Hexagonal V2CN from first principles

This crystal was built from Mo2CN (P63mc; itself made from MoN by substitution) by replacing Mo by V.

We optimised the atoms and lattice with plane-wave PBE in VASP, keeping the symmetry. We then ran rSCAN (VASP) and PBEsol (GPAW) on the result. For comparison we relaxed it with the machine-learned potential PET-OMat-S.

Computing times, on virtual CPUs of a shared server
Method | k-points | One run
PBE (VASP) | 16×16×4 | not given
PBEsol (GPAW) | 16×16×4 | 4.1 min on 8 CPUs
rSCAN (VASP) | 16×16×4 | not given
PET-OMat-S | n/a | under 1 s on 1 CPU
One run is the wall time to compute the 8-atom cell from scratch, at fixed geometry with those k-points, plus any analysis of its bands, orbitals and charges, which differs between methods.

The density of states is a broadened average over interpolated bands, and can be 20% or more from the value at the Fermi level itself. The formation energy's elemental references include diamond-cubic C. Bulk V2CN was computed with parallel spins. At its relaxed geometry under PBE, the lower of two antiparallel starts ends within 15 meV per magnetic atom, so the true order is left open.

Formation energy (eV/atom): PBE gives −0.664, PET-OMat-S gives −0.727
Spin moment per atom (μB): PBE gives 0.22, rSCAN gives 0.32, PBEsol gives 0.09
Volume per atom (Å³): PBE gives 9.03, PET-OMat-S gives 8.98
Bulk modulus (GPa): PET-OMat-S gives 305
Density of states at E_F (states/eV per atom): PBE gives 0.67, rSCAN gives 0.32, PBEsol gives 0.92

It has no band gap in PBE, and the states at the Fermi level are mainly V d.

A sample of this composition has been made, with a cell that fits Fm-3m (Roldán et al., 2014).

At 0 K, PET-OMat-S finds no imaginary vibration in a supercell of 32 atoms.

The crystal is hexagonal (P63mc). Its primitive cell in extended XYZ format, in Å:
8
Lattice="1.4062 -2.4356 0 -2.8124 0 0 0 0 -10.5439" pbc="T T T"
C 0 -1.624 -3.961
C -1.406 -0.812 -9.233
N -1.406 -0.812 -6.581
N 0 -1.624 -1.309
V 0 0 -7.908
V 0 0 -2.636
V 0 0 -5.274
V 0 0 -0.002